Relaxed structures: In3BiSe

Films of In3BiSe were cut with (001), (010) or (100) faces. Each has the bulk's composition, and bare surfaces. Indices refer to the conventional cell of the ordered crystal (P21/m). The in-plane lattice was held at the bulk's, and all atoms relaxed.

In3BiSe (P21/m), relaxed in r2SCAN:
{"group": "P2_1/m", "cell": {"a": 6.97, "b": 4.445, "c": 10.451, "beta": 107.03}, "sites": [["Bi", "2e", 0.4624, 0.75, 0.2137], ["In", "2e", 0.0282, 0.75, 0.1918], ["In", "2e", 0.3103, 0.75, 0.5416], ["In", "2e", 0.3325, 0.25, 0.0212], ["Se", "2e", 0.0272, 0.25, 0.3501]]}

The (001) surface of In3BiSe (P21/m), 9.6 Å film, relaxed in PBEsol:
10
Lattice="6.7879 0 0 0 4.4279 0 0 0 22.045" pbc="T T F"
In 0.676 1.107 7.259
In 5.296 3.321 7.961
Bi 2.273 3.321 8.812
Se 6.009 1.107 9.765
In 3.344 1.107 10.667
In 0.494 3.321 11.378
Se 4.617 3.321 12.28
Bi 1.565 1.107 13.233
In 5.331 1.107 14.084
In 3.163 3.321 14.786

The (001) surface of In3BiSe (P21/m), 9.6 Å film, relaxed in r2SCAN:
10
Lattice="6.9703 0 0 0 4.4447 0 0 0 22.045" pbc="T T F"
In 0.735 1.111 7.288
In 5.367 3.334 7.886
Bi 2.351 3.334 8.845
Se 6.085 1.111 9.705
In 3.446 1.111 10.694
In 0.495 3.334 11.351
Se 4.827 3.334 12.34
Bi 1.591 1.111 13.2
In 5.545 1.111 14.159
In 3.206 3.334 14.757

The (010) surface of In3BiSe (P21/m), 8.9 Å film, relaxed in PBEsol:
20
Lattice="10.0887 -0.0002 0 -1.9847 6.4913 0 0 0 19.6403" pbc="T T F"
Bi 0.305 2.845 5.702
In 7.325 3.634 6.122
In -1.513 6.395 6.628
Se 4.079 6.208 7.017
In 2.287 4.236 7.438
In 4.413 1.889 7.606
Se 0.656 6.36 8.333
In 9.377 2.298 8.423
In 6.2 6.161 8.68
Bi 6.665 3.326 9.323
Bi 1.439 3.165 10.318
In 1.904 0.33 10.96
In -1.273 4.193 11.217
Se 7.448 0.131 11.307
In 3.691 4.602 12.035
In 5.817 2.255 12.202
Se 4.025 0.283 12.623
In 9.617 0.096 13.013
In 0.779 2.857 13.518
Bi 7.799 3.646 13.938

The (100) surface of In3BiSe (P21/m), 13.0 Å film, relaxed in r2SCAN:
20
Lattice="4.4447 0 0 0 10.4515 0 0 0 25.6224" pbc="T T F"
In 3.334 1.922 6.135
Se 1.111 3.71 6.456
In 1.111 10.437 7.755
In 3.334 4.883 8.036
Bi 3.334 1.787 9.457
Bi 1.111 7.736 9.466
In 3.334 9.359 10.569
In 1.111 2.411 11.22
Se 3.334 4.874 11.961
In 1.111 6.724 12.254
In 3.334 10.067 13.368
Se 1.111 1.466 13.661
In 3.334 3.928 14.403
In 1.111 7.432 15.054
Bi 1.111 4.553 16.166
Bi 3.334 9.055 16.156
In 1.111 1.457 17.586
In 3.334 6.354 17.867
Se 3.334 2.629 19.167
In 1.111 4.418 19.488
